Relaxed structures: SnGeSi2O8

One point defect at a time was put into SnGeSi2O8: O vacancy (next to 2 Si); O vacancy (next to 1 Ge, 1 Si and 1 Sn). The perfect cell has 36 atoms. Its lattice was held, and the atoms relaxed.

A neutral O vacancy (next to 2 Si) in SnGeSi2O8 (Immm), 36-atom cell, relaxed in r2SCAN (VASP):
{"group": "Imm2", "cell": {"a": 6.135, "b": 17.209, "c": 6.298}, "sites": [["Ge", "2a", 0, 0, 0.4961], ["Ge", "4d", 0, 0.3374, 0.5027], ["O", "2a", 0, 0, 0.1903], ["O", "2a", 0, 0, 0.8208], ["O", "2b", 0, 0.5, 0.8479], ["O", "4d", 0, 0.1645, 0.1871], ["O", "4d", 0, 0.166, 0.8285], ["O", "4d", 0, 0.3315, 0.1795], ["O", "4d", 0, 0.3325, 0.8134], ["O", "8e", 0.2076, 0.4153, 0.5042], ["O", "8e", 0.2103, 0.2568, 0.5029], ["O", "8e", 0.2125, 0.0784, 0.5113], ["Si", "4d", 0, 0.0831, 0.0058], ["Si", "4d", 0, 0.2458, 0.0086], ["Si", "4d", 0, 0.4135, 0.976], ["Sn", "2b", 0, 0.5, 0.3704], ["Sn", "4d", 0, 0.1681, 0.5094]]}

A neutral O vacancy (next to 2 Si) in SnGeSi2O8 (Immm), 36-atom cell, relaxed in PBEsol (VASP):
{"group": "Imm2", "cell": {"a": 6.153, "b": 17.253, "c": 6.313}, "sites": [["Ge", "2b", 0, 0.5, 0.5045], ["Ge", "4d", 0, 0.1623, 0.4973], ["O", "2a", 0, 0, 0.1504], ["O", "2b", 0, 0.5, 0.1787], ["O", "2b", 0, 0.5, 0.81], ["O", "4d", 0, 0.1679, 0.1864], ["O", "4d", 0, 0.1681, 0.8216], ["O", "4d", 0, 0.3341, 0.1716], ["O", "4d", 0, 0.3355, 0.8134], ["O", "8e", 0.2071, 0.0844, 0.4949], ["O", "8e", 0.2099, 0.2431, 0.4977], ["O", "8e", 0.2123, 0.4216, 0.4876], ["Si", "4d", 0, 0.0868, 0.0231], ["Si", "4d", 0, 0.254, 0.9924], ["Si", "4d", 0, 0.4169, 0.9945], ["Sn", "2a", 0, 0, 0.6318], ["Sn", "4d", 0, 0.3318, 0.4909]]}

A neutral O vacancy (next to 1 Ge, 1 Si and 1 Sn) in SnGeSi2O8 (Immm), 36-atom cell, relaxed in r2SCAN (VASP):
35
Lattice="4.3375 0 4.3381 4.4536 0 -4.453 -4.3956 8.6044 0.0575" pbc="T T T"
Si 0.151 8.593 -4.302
O 3.601 1.358 -3.732
O 1.349 5.764 -3.105
Sn 2.22 1.445 -2.233
Ge 2.207 4.37 -2.246
Sn 2.44 7.361 -2.013
O 3.131 2.972 -1.322
O 3.165 5.643 -1.288
O -1.279 5.825 -1.279
O -1.27 8.514 -1.27
O 0.721 1.358 -0.852
O 5.195 1.426 -0.87
O 0.805 4.3 -0.82
O 5.213 4.302 -0.836
O 0.789 7.176 -0.807
Si 4.393 2.888 -0.06
Si -0.015 2.83 -0.015
Si 4.438 5.699 -0.015
Si -0.016 5.768 -0.016
Si -0.01 8.569 -0.01
O 3.583 1.426 0.742
O 3.538 7.201 0.702
O -0.82 4.3 0.805
O 3.617 4.302 0.759
O -0.807 7.176 0.789
O 1.244 0.039 1.244
O 1.24 2.717 1.241
O 5.652 2.971 1.199
O 1.247 5.821 1.247
O 1.248 8.517 1.249
Sn 2.142 4.273 2.142
Ge 2.203 1.347 2.203
Ge 2.154 7.173 2.154
O 3.077 2.77 3.078
O 0.701 7.201 3.538

A neutral O vacancy (next to 1 Ge, 1 Si and 1 Sn) in SnGeSi2O8 (Immm), 36-atom cell, relaxed in PBEsol (VASP):
35
Lattice="4.3502 0 4.3508 4.4641 0 -4.4635 -4.4071 8.6263 0.0564" pbc="T T T"
Si 0.147 8.613 -4.317
O 3.607 1.362 -3.746
O 1.357 5.785 -3.107
Ge 2.21 4.385 -2.253
Sn 2.227 1.45 -2.237
Sn 2.462 7.386 -2.001
O 3.138 2.981 -1.326
O 3.175 5.653 -1.289
O -1.285 5.839 -1.285
O -1.275 8.535 -1.275
O 0.718 1.362 -0.857
O 5.207 1.427 -0.869
O 0.803 4.31 -0.821
O 5.228 4.311 -0.833
O 0.789 7.194 -0.81
Si 4.405 2.892 -0.059
Si -0.018 2.84 -0.018
Si 4.454 5.715 -0.01
Si -0.016 5.78 -0.016
Si -0.009 8.59 -0.009
O 3.594 1.427 0.744
O 3.547 7.217 0.702
O -0.821 4.31 0.803
O 3.631 4.311 0.765
O -0.81 7.194 0.789
O 1.243 2.724 1.243
O 5.669 2.977 1.206
O 1.251 0.035 1.251
O 1.251 5.837 1.252
O 1.254 8.539 1.254
Sn 2.146 4.285 2.146
Ge 2.201 1.356 2.201
Ge 2.161 7.191 2.161
O 3.081 2.776 3.082
O 0.702 7.217 3.547
